Crystal record: CaAg2SnSe4 (I-4)

This crystal was built from MgAg2SnSe4 (I-4) by replacing Mg by Ca.

How was it computed?
r2SCAN: meta-GGA DFT (our DFT code), gave the structure
G0W0@r2SCAN: many-body GW (VASP), at the r2SCAN geometry

Computing times, on virtual CPUs of a shared AMD EPYC server
Method | k-points | One run
r2SCAN (our DFT code) | 6×6×6 | 2 min on 1 CPU
r2SCAN+D3(BJ) (our DFT code) | 6×6×6 | 77 s on 1 CPU
TASK (GPAW) | 6×6×6 | not given
HSE06 (VASP) | 3×3×3 | not given
RS-DDH (VASP) | 3×3×3 | not given
G0W0@r2SCAN (VASP) | 3×3×3 | not given
evGW0@r2SCAN (VASP) | 2×2×2 | not given
One run is the wall time to compute the 8-atom cell from scratch, at fixed geometry with those k-points, plus any analysis of its bands, orbitals and charges, which differs between methods. One run of RS-DDH (VASP) leaves out the run for its permittivity.

The G0W0@r2SCAN gap is rough, as its basis and k-mesh aren't fully converged. For the thermal conductivity, force constants were fitted to randomly displaced supercells, with k-meshes of their own, for the phonons' Boltzmann equation with three-phonon, four-phonon and isotope scattering. The crystal is perfect, ordered and at its 0 K volume, and conduction and scattering by electrons are left out. With r2SCAN or PBEsol, half of about 90 measured crystals came within a fifth and nine in ten within a factor of 2, not counting the softest and most anharmonic, for which no value is given. Heat that tunnels between modes is added, by Wigner's formula. Where vibrations are sensitive to thermal motion, as here, PBEsol has typically come out a sixth too low.

Where are the atoms?
data_CaAg2SnSe4
_symmetry_space_group_name_H-M 'I-4'
_symmetry_Int_Tables_number 82
_cell_length_a 6.124
_cell_length_b 6.124
_cell_length_c 12.627
_cell_angle_alpha 90
_cell_angle_beta 90
_cell_angle_gamma 90
loop_
_atom_site_label
_atom_site_fract_x
_atom_site_fract_y
_atom_site_fract_z
Ca1 0 0 0.5
Se1 0.2535 0.2722 0.3665
Ag1 0 0 0
Ag2 0.5 0 0.25
Sn1 0 0.5 0.25

What is known of its stability?
At 0 K, r2SCAN finds no imaginary vibration at the zone centre, though the machine-learned potential PET-MAD-S 1.6 finds a vibration that is very soft or unstable.

What does the calculation predict?
Property | r2SCAN | G0W0@r2SCAN
Band gap (eV) | 1.02 | 1.59
Formation energy (eV/atom) | −0.725 | n/a
Volume per atom (Å³) | 29.59 | n/a
Mean lattice thermal conductivity at 300 K (W/(m K)) | 0.360 | n/a

In r2SCAN the gap is direct; the valence edge is mainly Se p and Ag d. The self-consistent evGW0@r2SCAN in the program VASP gives a band gap of 1.63 eV. LDA in our DFT code disagrees on the band gap, giving 0.47 eV. Local-orbital LDA in the program CP2K disagrees on the band gap, giving 0.52 eV.